Relaxed structures: In2AlPAs2

One point defect at a time was put into In2AlPAs2: P vacancy; As vacancy (next to 1 Al and 3 In). The perfect cell has 36 atoms. Its lattice was held, and the atoms relaxed.

A neutral P vacancy in In2AlPAs2 (Cm), 36-atom cell, relaxed in PBE (VASP):
35
Lattice="-6.977 -6.3146 0.0145 6.977 -6.3146 -0.0145 -5.0965 0 10.7698" pbc="T T T"
P 0.038 -8.401 0.117
In 5.056 -6.315 0.14
P 0.038 -4.228 0.117
In -2.533 -8.466 0.424
In -2.533 -4.163 0.424
As 3.78 -8.264 1.695
As 3.78 -4.365 1.695
As -3.27 -6.315 1.802
Al 1.305 -8.362 2.122
Al 1.305 -4.267 2.122
Al -5.595 -6.315 2.492
As 0.68 -10.468 3.423
As 0.704 -6.315 3.444
As 0.68 -2.161 3.423
In -1.951 -10.541 4.058
In -1.891 -6.315 4.116
In -1.951 -2.088 4.058
P -2.513 -8.435 5.461
P -9.472 -6.315 5.513
P -2.513 -4.194 5.461
In 1.897 -6.315 5.842
In -5.065 -8.421 5.855
In -5.065 -4.208 5.855
As 1.083 -8.429 7.243
As 1.083 -4.2 7.243
As -5.862 -6.315 7.252
Al -1.387 -8.442 7.559
Al -8.339 -6.315 7.616
Al -1.387 -4.187 7.559
As -1.823 -6.315 8.81
As -1.997 -10.552 8.858
As -1.997 -2.077 8.858
In -4.403 -6.315 9.51
In -4.639 -10.662 9.655
In -4.639 -1.967 9.655

A neutral As vacancy (next to 1 Al and 3 In) in In2AlPAs2 (Cm), 36-atom cell, relaxed in PBE (VASP):
35
Lattice="-6.977 -6.3146 0.0145 6.977 -6.3146 -0.0145 -5.0965 0 10.7698" pbc="T T T"
P 0.041 -8.388 0.131
P -6.91 -6.315 0.097
P 0.041 -4.241 0.131
In 4.448 -6.315 0.442
In -2.531 -7.944 0.561
In -2.531 -4.685 0.561
As -3.235 -10.354 1.768
As -3.235 -2.275 1.768
Al 1.3 -8.411 2.137
Al 1.3 -4.218 2.137
Al -6.145 -6.315 2.294
As 0.735 -6.315 3.392
As 0.708 -10.49 3.467
As 0.708 -2.14 3.467
In -1.96 -6.315 3.861
In -1.945 -10.499 4.1
In -1.945 -2.13 4.1
P -2.456 -8.378 5.474
P -9.468 -6.315 5.471
P -2.456 -4.251 5.474
In 1.917 -6.315 5.794
In -5.008 -8.393 5.86
In -5.008 -4.237 5.86
As 1.146 -8.425 7.202
As 1.146 -4.204 7.202
As -5.855 -6.315 7.26
Al -1.304 -8.437 7.574
Al -8.339 -6.315 7.57
Al -1.304 -4.192 7.574
As -1.829 -6.315 8.809
As -8.827 -8.397 8.882
As -8.827 -4.233 8.882
In -4.45 -10.476 9.5
In -4.4 -6.315 9.516
In -4.45 -2.153 9.5
